Relaxed structures: CuGaO2

The amount of Zn in CuGaO2 was varied, by putting it in place of one Ga atom in cells of 32 and 16 atoms. In each cell the atoms and the lattice relaxed.

CuGaO2 (P63/mmc), relaxed in PBE (VASP):
{"group": "P6_3/mmc", "cell": {"a": 3.022, "c": 11.568}, "sites": [["Cu", "2c", "1/3", "2/3", 0.25], ["Ga", "2a", 0, 0, 0], ["O", "4f", "1/3", "2/3", 0.0881]]}

Zn substituting for Ga in CuGaO2 (P63/mmc), 12.5% Zn, spin-polarized, relaxed in PBE (VASP):
{"group": "P-3m1", "cell": {"a": 6.072, "c": 11.533}, "sites": [["Cu", "2d", "1/3", "2/3", 0.7496], ["Cu", "6i", 0.1737, 0.3475, 0.2491], ["Ga", "1b", 0, 0, 0.5], ["Ga", "3e", 0, 0.5, 0], ["Ga", "3f", 0, 0.5, 0.5], ["O", "2d", "1/3", "2/3", 0.5876], ["O", "2d", "1/3", "2/3", 0.9091], ["O", "6i", 0.1667, 0.3334, 0.4119], ["O", "6i", 0.1732, 0.3465, 0.0898], ["Zn", "1a", 0, 0, 0]]}

Zn substituting for Ga in CuGaO2 (P63/mmc), 25% Zn, spin-polarized, relaxed in PBE (VASP):
16
Lattice="3.0364 0 0 -1.5182 2.6296 0 0 0 23.1198" pbc="T T T"
Zn 0 0 0
O 0 1.753 1.098
Cu 0 1.753 2.891
O 0 1.753 4.773
Ga 0 0 5.788
O 1.518 0.877 6.802
Cu 1.518 0.877 8.674
O 1.518 0.877 10.546
Ga 0 0 11.56
O 0 1.753 12.574
Cu 0 1.753 14.446
O 0 1.753 16.317
Ga 0 0 17.332
O 1.518 0.877 18.347
Cu 1.518 0.877 20.229
O 1.518 0.877 22.022
